Relaxed structures: In3Ga5Se4S4

In In3Ga5Se4S4, one Se atom in 12 (site 2 of 4) was replaced by As, Br or Te. All runs used one cell of 48 atoms, in which the atoms and the lattice relaxed.

In3Ga5Se4S4 (P3m1), relaxed in r2SCAN+D3(BJ):
{"group": "P3m1", "cell": {"a": 3.759, "c": 32.382}, "sites": [["Ga", "1a", 0, 0, 0.9556], ["Ga", "1b", "1/3", "2/3", 0.209], ["Ga", "1b", "1/3", "2/3", 0.2843], ["Ga", "1b", "1/3", "2/3", 0.7155], ["Ga", "1b", "1/3", "2/3", 0.7907], ["In", "1a", 0, 0, 0.0362], ["In", "1a", 0, 0, 0.4571], ["In", "1a", 0, 0, 0.5426], ["S", "1b", "1/3", "2/3", 0.9249], ["S", "1c", "2/3", "1/3", 0.1787], ["S", "1c", "2/3", "1/3", 0.3146], ["S", "1c", "2/3", "1/3", 0.6852], ["Se", "1b", "1/3", "2/3", 0.0796], ["Se", "1b", "1/3", "2/3", 0.4136], ["Se", "1b", "1/3", "2/3", 0.5861], ["Se", "1c", "2/3", "1/3", 0.8262]]}

In3Ga5Se4S4 (P3m1), relaxed in rVV10:
{"group": "P3m1", "cell": {"a": 3.845, "c": 32.213}, "sites": [["Ga", "1a", 0, 0, 0.9547], ["Ga", "1c", "2/3", "1/3", 0.208], ["Ga", "1c", "2/3", "1/3", 0.2852], ["Ga", "1c", "2/3", "1/3", 0.7147], ["Ga", "1c", "2/3", "1/3", 0.7917], ["In", "1a", 0, 0, 0.0373], ["In", "1a", 0, 0, 0.456], ["In", "1a", 0, 0, 0.5435], ["S", "1b", "1/3", "2/3", 0.177], ["S", "1b", "1/3", "2/3", 0.3161], ["S", "1b", "1/3", "2/3", 0.6837], ["S", "1c", "2/3", "1/3", 0.9233], ["Se", "1b", "1/3", "2/3", 0.8282], ["Se", "1c", "2/3", "1/3", 0.0815], ["Se", "1c", "2/3", "1/3", 0.4116], ["Se", "1c", "2/3", "1/3", 0.5878]]}

In3Ga5Se4S4 (P3m1), relaxed in r2SCAN+D4:
{"group": "P3m1", "cell": {"a": 3.762, "c": 32.519}, "sites": [["Ga", "1a", 0, 0, 0.9556], ["Ga", "1b", "1/3", "2/3", 0.2091], ["Ga", "1b", "1/3", "2/3", 0.2841], ["Ga", "1b", "1/3", "2/3", 0.7158], ["Ga", "1b", "1/3", "2/3", 0.7907], ["In", "1a", 0, 0, 0.036], ["In", "1a", 0, 0, 0.4572], ["In", "1a", 0, 0, 0.5425], ["S", "1b", "1/3", "2/3", 0.9251], ["S", "1c", "2/3", "1/3", 0.1789], ["S", "1c", "2/3", "1/3", 0.3143], ["S", "1c", "2/3", "1/3", 0.6856], ["Se", "1b", "1/3", "2/3", 0.0792], ["Se", "1b", "1/3", "2/3", 0.4139], ["Se", "1b", "1/3", "2/3", 0.5858], ["Se", "1c", "2/3", "1/3", 0.8261]]}

In3Ga5Se4S4 (P3m1), relaxed in HSE06+D3(BJ):
{"group": "P3m1", "cell": {"a": 3.73, "c": 31.574}, "sites": [["Ga", "1a", 0, 0, 0.9548], ["Ga", "1b", "1/3", "2/3", 0.2081], ["Ga", "1b", "1/3", "2/3", 0.2854], ["Ga", "1b", "1/3", "2/3", 0.7143], ["Ga", "1b", "1/3", "2/3", 0.7914], ["In", "1a", 0, 0, 0.0372], ["In", "1a", 0, 0, 0.4563], ["In", "1a", 0, 0, 0.5434], ["S", "1b", "1/3", "2/3", 0.9234], ["S", "1c", "2/3", "1/3", 0.177], ["S", "1c", "2/3", "1/3", 0.3165], ["S", "1c", "2/3", "1/3", 0.6831], ["Se", "1b", "1/3", "2/3", 0.0816], ["Se", "1b", "1/3", "2/3", 0.4118], ["Se", "1b", "1/3", "2/3", 0.5878], ["Se", "1c", "2/3", "1/3", 0.828]]}

As substituting for Se (site 2 of 4) in In3Ga5Se4S4 (P3m1), 1 in 12, spin-polarized, relaxed in r2SCAN+D3(BJ):
{"group": "P31m", "cell": {"a": 6.494, "c": 32.406}, "sites": [["As", "1a", 0, 0, 0.0851], ["Ga", "1a", 0, 0, 0.2091], ["Ga", "1a", 0, 0, 0.2844], ["Ga", "1a", 0, 0, 0.7156], ["Ga", "1a", 0, 0, 0.7908], ["Ga", "2b", "1/3", "2/3", 0.2093], ["Ga", "2b", "1/3", "2/3", 0.2846], ["Ga", "2b", "1/3", "2/3", 0.7156], ["Ga", "2b", "1/3", "2/3", 0.7908], ["Ga", "3c", 0, 0.3336, 0.9549], ["In", "3c", 0, 0.3155, 0.0355], ["In", "3c", 0, 0.3333, 0.4572], ["In", "3c", 0, 0.3333, 0.5427], ["S", "1a", 0, 0, 0.9238], ["S", "2b", "1/3", "2/3", 0.924], ["S", "3c", 0, 0.6662, 0.1789], ["S", "3c", 0, 0.6667, 0.6851], ["S", "3c", 0, 0.6668, 0.315], ["Se", "1a", 0, 0, 0.4136], ["Se", "1a", 0, 0, 0.5863], ["Se", "2b", "1/3", "2/3", 0.0783], ["Se", "2b", "1/3", "2/3", 0.4136], ["Se", "2b", "1/3", "2/3", 0.5863], ["Se", "3c", 0, 0.6666, 0.8263]]}

As substituting for Se (site 2 of 4) in In3Ga5Se4S4 (P3m1), 1 in 12, spin-polarized, relaxed in rVV10:
{"group": "P31m", "cell": {"a": 6.651, "c": 32.185}, "sites": [["As", "1a", 0, 0, 0.0872], ["Ga", "1a", 0, 0, 0.208], ["Ga", "1a", 0, 0, 0.2853], ["Ga", "1a", 0, 0, 0.7147], ["Ga", "1a", 0, 0, 0.7918], ["Ga", "2b", "1/3", "2/3", 0.208], ["Ga", "2b", "1/3", "2/3", 0.2853], ["Ga", "2b", "1/3", "2/3", 0.7147], ["Ga", "2b", "1/3", "2/3", 0.7918], ["Ga", "3c", 0, 0.3337, 0.9541], ["In", "3c", 0, 0.3147, 0.0368], ["In", "3c", 0, 0.3333, 0.5437], ["In", "3c", 0, 0.3333, 0.4561], ["S", "1a", 0, 0, 0.9221], ["S", "2b", "1/3", "2/3", 0.9224], ["S", "3c", 0, 0.6665, 0.1772], ["S", "3c", 0, 0.6667, 0.6834], ["S", "3c", 0, 0.6667, 0.3164], ["Se", "1a", 0, 0, 0.4116], ["Se", "1a", 0, 0, 0.5881], ["Se", "2b", "1/3", "2/3", 0.0799], ["Se", "2b", "1/3", "2/3", 0.4116], ["Se", "2b", "1/3", "2/3", 0.5881], ["Se", "3c", 0, 0.6666, 0.8282]]}

As substituting for Se (site 2 of 4) in In3Ga5Se4S4 (P3m1), 1 in 12, spin-polarized, relaxed in r2SCAN+D4:
{"group": "P31m", "cell": {"a": 6.499, "c": 32.562}, "sites": [["As", "1a", 0, 0, 0.0847], ["Ga", "1a", 0, 0, 0.2094], ["Ga", "1a", 0, 0, 0.2844], ["Ga", "1a", 0, 0, 0.7158], ["Ga", "1a", 0, 0, 0.7906], ["Ga", "2b", "1/3", "2/3", 0.2096], ["Ga", "2b", "1/3", "2/3", 0.2845], ["Ga", "2b", "1/3", "2/3", 0.7158], ["Ga", "2b", "1/3", "2/3", 0.7906], ["Ga", "3c", 0, 0.3336, 0.9548], ["In", "3c", 0, 0.3154, 0.0351], ["In", "3c", 0, 0.3333, 0.4574], ["In", "3c", 0, 0.3333, 0.5426], ["S", "1a", 0, 0, 0.9239], ["S", "2b", "1/3", "2/3", 0.9241], ["S", "3c", 0, 0.6662, 0.1794], ["S", "3c", 0, 0.6667, 0.6854], ["S", "3c", 0, 0.6668, 0.3148], ["Se", "1a", 0, 0, 0.414], ["Se", "1a", 0, 0, 0.586], ["Se", "2b", "1/3", "2/3", 0.0778], ["Se", "2b", "1/3", "2/3", 0.414], ["Se", "2b", "1/3", "2/3", 0.586], ["Se", "3c", 0, 0.6666, 0.8259]]}

Br substituting for Se (site 2 of 4) in In3Ga5Se4S4 (P3m1), 1 in 12, spin-polarized, relaxed in r2SCAN+D3(BJ):
{"group": "P31m", "cell": {"a": 6.475, "c": 32.928}, "sites": [["Br", "1a", 0, 0, 0.096], ["Ga", "1a", 0, 0, 0.2138], ["Ga", "1a", 0, 0, 0.288], ["Ga", "1a", 0, 0, 0.7142], ["Ga", "1a", 0, 0, 0.7882], ["Ga", "2b", "1/3", "2/3", 0.2143], ["Ga", "2b", "1/3", "2/3", 0.2884], ["Ga", "2b", "1/3", "2/3", 0.7142], ["Ga", "2b", "1/3", "2/3", 0.7881], ["Ga", "3c", 0, 0.3287, 0.9505], ["In", "3c", 0, 0.301, 0.0309], ["In", "3c", 0, 0.3333, 0.459], ["In", "3c", 0, 0.3334, 0.5432], ["S", "1a", 0, 0, 0.919], ["S", "2b", "1/3", "2/3", 0.9211], ["S", "3c", 0, 0.6649, 0.184], ["S", "3c", 0, 0.6667, 0.6841], ["S", "3c", 0, 0.6672, 0.3184], ["Se", "1a", 0, 0, 0.4159], ["Se", "1a", 0, 0, 0.5863], ["Se", "2b", "1/3", "2/3", 0.0708], ["Se", "2b", "1/3", "2/3", 0.4159], ["Se", "2b", "1/3", "2/3", 0.5863], ["Se", "3c", 0, 0.6664, 0.8234]]}

Br substituting for Se (site 2 of 4) in In3Ga5Se4S4 (P3m1), 1 in 12, spin-polarized, relaxed in rVV10 (doubtful):
{"group": "P31m", "cell": {"a": 6.657, "c": 32.394}, "sites": [["Br", "1a", 0, 0, 0.088], ["Ga", "1a", 0, 0, 0.2099], ["Ga", "1a", 0, 0, 0.2868], ["Ga", "1a", 0, 0, 0.7141], ["Ga", "1a", 0, 0, 0.7908], ["Ga", "2b", "1/3", "2/3", 0.2099], ["Ga", "2b", "1/3", "2/3", 0.2867], ["Ga", "2b", "1/3", "2/3", 0.7141], ["Ga", "2b", "1/3", "2/3", 0.7907], ["Ga", "3c", 0, 0.3317, 0.9514], ["In", "3c", 0, 0.3333, 0.5438], ["In", "3c", 0, 0.3333, 0.4567], ["In", "3c", 0, 0.3393, 0.0345], ["S", "1a", 0, 0, 0.9214], ["S", "2b", "1/3", "2/3", 0.9218], ["S", "3c", 0, 0.6662, 0.1789], ["S", "3c", 0, 0.6666, 0.3172], ["S", "3c", 0, 0.6667, 0.6834], ["Se", "1a", 0, 0, 0.4126], ["Se", "1a", 0, 0, 0.5879], ["Se", "2b", "1/3", "2/3", 0.081], ["Se", "2b", "1/3", "2/3", 0.4126], ["Se", "2b", "1/3", "2/3", 0.5879], ["Se", "3c", 0, 0.6665, 0.8272]]}

Br substituting for Se (site 2 of 4) in In3Ga5Se4S4 (P3m1), 1 in 12, spin-polarized, relaxed in r2SCAN+D4:
{"group": "P31m", "cell": {"a": 6.48, "c": 33.068}, "sites": [["Br", "1a", 0, 0, 0.0956], ["Ga", "1a", 0, 0, 0.214], ["Ga", "1a", 0, 0, 0.2879], ["Ga", "1a", 0, 0, 0.7145], ["Ga", "1a", 0, 0, 0.7882], ["Ga", "2b", "1/3", "2/3", 0.2145], ["Ga", "2b", "1/3", "2/3", 0.2883], ["Ga", "2b", "1/3", "2/3", 0.7144], ["Ga", "2b", "1/3", "2/3", 0.7881], ["Ga", "3c", 0, 0.3284, 0.9505], ["In", "3c", 0, 0.3007, 0.0306], ["In", "3c", 0, 0.3333, 0.4592], ["In", "3c", 0, 0.3334, 0.5431], ["S", "1a", 0, 0, 0.919], ["S", "2b", "1/3", "2/3", 0.9212], ["S", "3c", 0, 0.6651, 0.1844], ["S", "3c", 0, 0.6667, 0.6845], ["S", "3c", 0, 0.6672, 0.3181], ["Se", "1a", 0, 0, 0.4163], ["Se", "1a", 0, 0, 0.586], ["Se", "2b", "1/3", "2/3", 0.0702], ["Se", "2b", "1/3", "2/3", 0.4163], ["Se", "2b", "1/3", "2/3", 0.586], ["Se", "3c", 0, 0.6664, 0.8232]]}

Te substituting for Se (site 2 of 4) in In3Ga5Se4S4 (P3m1), 1 in 12, relaxed in r2SCAN+D3(BJ) (doubtful):
{"group": "P31m", "cell": {"a": 6.53, "c": 32.552}, "sites": [["Ga", "1a", 0, 0, 0.2117], ["Ga", "1a", 0, 0, 0.2867], ["Ga", "1a", 0, 0, 0.7147], ["Ga", "1a", 0, 0, 0.7895], ["Ga", "2b", "1/3", "2/3", 0.2117], ["Ga", "2b", "1/3", "2/3", 0.2867], ["Ga", "2b", "1/3", "2/3", 0.7147], ["Ga", "2b", "1/3", "2/3", 0.7895], ["Ga", "3c", 0, 0.3326, 0.953], ["In", "3c", 0, 0.3333, 0.458], ["In", "3c", 0, 0.3333, 0.5432], ["In", "3c", 0, 0.3346, 0.0331], ["S", "1a", 0, 0, 0.9224], ["S", "2b", "1/3", "2/3", 0.9227], ["S", "3c", 0, 0.666, 0.1817], ["S", "3c", 0, 0.6667, 0.6846], ["S", "3c", 0, 0.6668, 0.3166], ["Se", "1a", 0, 0, 0.4149], ["Se", "1a", 0, 0, 0.5862], ["Se", "2b", "1/3", "2/3", 0.0758], ["Se", "2b", "1/3", "2/3", 0.4149], ["Se", "2b", "1/3", "2/3", 0.5862], ["Se", "3c", 0, 0.6666, 0.8246], ["Te", "1a", 0, 0, 0.0848]]}

Te substituting for Se (site 2 of 4) in In3Ga5Se4S4 (P3m1), 1 in 12, relaxed in rVV10:
{"group": "P31m", "cell": {"a": 6.68, "c": 32.367}, "sites": [["Ga", "1a", 0, 0, 0.2107], ["Ga", "1a", 0, 0, 0.2876], ["Ga", "1a", 0, 0, 0.7138], ["Ga", "1a", 0, 0, 0.7905], ["Ga", "2b", "1/3", "2/3", 0.2106], ["Ga", "2b", "1/3", "2/3", 0.2874], ["Ga", "2b", "1/3", "2/3", 0.7138], ["Ga", "2b", "1/3", "2/3", 0.7905], ["Ga", "3c", 0, 0.3334, 0.9522], ["In", "3c", 0, 0.3334, 0.544], ["In", "3c", 0, 0.3334, 0.4569], ["In", "3c", 0, 0.3362, 0.0343], ["S", "1a", 0, 0, 0.9211], ["S", "2b", "1/3", "2/3", 0.9211], ["S", "3c", 0, 0.666, 0.1799], ["S", "3c", 0, 0.6667, 0.6831], ["S", "3c", 0, 0.6668, 0.318], ["Se", "1a", 0, 0, 0.4129], ["Se", "1a", 0, 0, 0.5878], ["Se", "2b", "1/3", "2/3", 0.0781], ["Se", "2b", "1/3", "2/3", 0.4129], ["Se", "2b", "1/3", "2/3", 0.5878], ["Se", "3c", 0, 0.6667, 0.8266], ["Te", "1a", 0, 0, 0.0863]]}

Te substituting for Se (site 2 of 4) in In3Ga5Se4S4 (P3m1), 1 in 12, relaxed in r2SCAN+D4:
{"group": "P31m", "cell": {"a": 6.536, "c": 32.694}, "sites": [["Ga", "1a", 0, 0, 0.2118], ["Ga", "1a", 0, 0, 0.2865], ["Ga", "1a", 0, 0, 0.715], ["Ga", "1a", 0, 0, 0.7895], ["Ga", "2b", "1/3", "2/3", 0.2118], ["Ga", "2b", "1/3", "2/3", 0.2865], ["Ga", "2b", "1/3", "2/3", 0.7149], ["Ga", "2b", "1/3", "2/3", 0.7895], ["Ga", "3c", 0, 0.3324, 0.953], ["In", "3c", 0, 0.3333, 0.4582], ["In", "3c", 0, 0.3333, 0.543], ["In", "3c", 0, 0.3342, 0.0329], ["S", "1a", 0, 0, 0.9225], ["S", "2b", "1/3", "2/3", 0.923], ["S", "3c", 0, 0.6661, 0.182], ["S", "3c", 0, 0.6667, 0.6851], ["S", "3c", 0, 0.6668, 0.3163], ["Se", "1a", 0, 0, 0.4153], ["Se", "1a", 0, 0, 0.5859], ["Se", "2b", "1/3", "2/3", 0.0753], ["Se", "2b", "1/3", "2/3", 0.4153], ["Se", "2b", "1/3", "2/3", 0.5859], ["Se", "3c", 0, 0.6666, 0.8245], ["Te", "1a", 0, 0, 0.0845]]}

Te substituting for Se (site 2 of 4) in In3Ga5Se4S4 (P3m1), 1 in 12, relaxed in HSE06+D3(BJ):
{"group": "P31m", "cell": {"a": 6.478, "c": 31.689}, "sites": [["Ga", "1a", 0, 0, 0.2105], ["Ga", "1a", 0, 0, 0.2875], ["Ga", "1a", 0, 0, 0.7133], ["Ga", "1a", 0, 0, 0.7902], ["Ga", "2b", "1/3", "2/3", 0.2106], ["Ga", "2b", "1/3", "2/3", 0.2876], ["Ga", "2b", "1/3", "2/3", 0.7134], ["Ga", "2b", "1/3", "2/3", 0.7902], ["Ga", "3c", 0, 0.3339, 0.9524], ["In", "3c", 0, 0.3333, 0.4572], ["In", "3c", 0, 0.3333, 0.5439], ["In", "3c", 0, 0.3376, 0.0344], ["S", "1a", 0, 0, 0.9215], ["S", "2b", "1/3", "2/3", 0.9211], ["S", "3c", 0, 0.6658, 0.1796], ["S", "3c", 0, 0.6667, 0.6825], ["S", "3c", 0, 0.6668, 0.3184], ["Se", "1a", 0, 0, 0.4131], ["Se", "1a", 0, 0, 0.5881], ["Se", "2b", "1/3", "2/3", 0.0788], ["Se", "2b", "1/3", "2/3", 0.413], ["Se", "2b", "1/3", "2/3", 0.5881], ["Se", "3c", 0, 0.6667, 0.8264], ["Te", "1a", 0, 0, 0.0863]]}
